Relaxed structures: AgNbS3

A uniaxial stress strained AgNbS3 along [1-100]. Positive strain is tensile. The atoms and the rest of the lattice relaxed, so that the only stress is the imposed one.

AgNbS3 (R3c), +1.2% uniaxial strain along [1-100], relaxed in PBEsol:
{"group": "Cc", "cell": {"a": 11.111, "b": 6.293, "c": 6.797, "beta": 124.24}, "sites": [["Ag", "4a", 0.0546, 0.2532, 0.8991], ["Nb", "4a", 0.2529, 0.2524, 0.5209], ["S", "4a", 0.1717, 0.0608, 0.7155], ["S", "4a", 0.31, 0.432, 0.232], ["S", "4a", 0.4893, 0.1188, 0.718]]}

AgNbS3 (R3c), +2.4% uniaxial strain along [1-100], relaxed in PBEsol:
{"group": "Cc", "cell": {"a": 11.243, "b": 6.262, "c": 6.818, "beta": 124.86}, "sites": [["Ag", "4a", 0.0543, 0.2515, 0.8969], ["Nb", "4a", 0.2536, 0.2517, 0.5209], ["S", "4a", 0.1714, 0.06, 0.713], ["S", "4a", 0.3104, 0.432, 0.2346], ["S", "4a", 0.4889, 0.1189, 0.7201]]}

AgNbS3 (R3c), +3.6% uniaxial strain along [1-100], relaxed in PBEsol:
{"group": "Cc", "cell": {"a": 11.376, "b": 6.237, "c": 6.829, "beta": 125.39}, "sites": [["Ag", "4a", 0.4469, 0.2484, 0.1059], ["Nb", "4a", 0.2451, 0.2505, 0.4787], ["S", "4a", 0.0113, 0.1184, 0.2773], ["S", "4a", 0.1897, 0.4322, 0.7641], ["S", "4a", 0.3285, 0.0596, 0.2885]]}

AgNbS3 (R3c), +3.6% uniaxial strain along [1-100], other dimensions held, relaxed in PBEsol:
{"group": "Cc", "cell": {"a": 11.374, "b": 6.338, "c": 6.796, "beta": 123.91}, "sites": [["Ag", "4a", 0.4515, 0.2459, 0.1053], ["Nb", "4a", 0.2384, 0.2479, 0.4722], ["S", "4a", 0.01, 0.1192, 0.2752], ["S", "4a", 0.1954, 0.432, 0.7766], ["S", "4a", 0.3262, 0.0602, 0.2853]]}
